LiAgS (I4/mmm)

LiAgS was modelled from NaAgO (R3m; itself made from Na2O by substitution) by replacing Na by Li, then relaxing it anew from a structure of space group I4/mmm, then replacing O by S.

The geometry is from PBE (420 eV cutoff) under symmetry constraints. Single-point runs followed with the hybrid HSE06. Values from the machine-learned potential SevenNet-0 follow a separate relaxation.

Computing times, on virtual CPUs of a shared Intel Xeon (Granite Rapids) server
Method | k-points | One run
PBE | 6×6×6 | 72 s on 1 CPU
r2SCAN | 6×6×6 | 74 s on 1 CPU
HSE06 | 3×3×3 | 4.9 min on 1 CPU
SevenNet-0 | n/a | under 1 s on 1 CPU
One run is the wall time to compute the 12-atom cell from scratch, at fixed geometry with those k-points, plus any analysis of its bands, orbitals and charges, which differs between methods.

The HSE06 k-mesh misses a band edge, which was reached by a step of 0.11 eV along the PBE bands. The formation energy's elemental references include the S8 molecule.

The crystal is tetragonal (I4/mmm). Its primitive cell in fractional coordinates:
a, b, c = 8.025, 8.025, 8.025 Å; α, β, γ = 94.93°, 94.93°, 145.89°
S 0.5 0.8082 0.3082
S 0.5 0.1918 0.6918
S 0.1918 0.5 0.6918
S 0.8082 0.5 0.3082
Li 0 0.641 0.641
Li 0 0.359 0.359
Li 0.359 0 0.359
Li 0.641 0 0.641
Ag 0.6625 0.3375 0
Ag 0.3375 0.6625 0
Ag 0.6625 0.6625 0.3249
Ag 0.3375 0.3375 0.6751

At 0 K, PBE finds no imaginary vibration at the zone centre, though r2SCAN in a DFT program finds almost no stiffness against one strain.

Property | PBE | HSE06 | SevenNet-0
Band gap (eV) | 1.94 | 2.90 | n/a
Formation energy (eV/atom) | −0.695 | n/a | −0.687
Volume per atom (Å³) | 23.09 | n/a | 23.30
Bulk modulus (GPa) | 31 | n/a | 31
Harmonic-mean electron mass (m_e) | 0.365 | n/a | n/a

In PBE the gap is indirect; the valence edge is mainly S p, Ag d and Ag s; the conduction edge is mainly S s, Ag s and Li s.